Relaxed structures: BaMgFeH6

In BaMgFeH6, every Ba atom was replaced by Sr or Pb. Each began in the structure of BaMgFeH6, and the atoms and the lattice relaxed within its symmetry.

SrMgFeH6 (F-43m), held on the lattice of BaMgFeH6, relaxed in PBEsol (Quantum ESPRESSO):
{"group": "F-43m", "cell": {"a": 7.22}, "sites": [["Fe", "4a", 0, 0, 0], ["H", "24f", 0, 0, 0.2207], ["Mg", "4d", 0.25, 0.25, 0.75], ["Sr", "4c", 0.25, 0.25, 0.25]]}
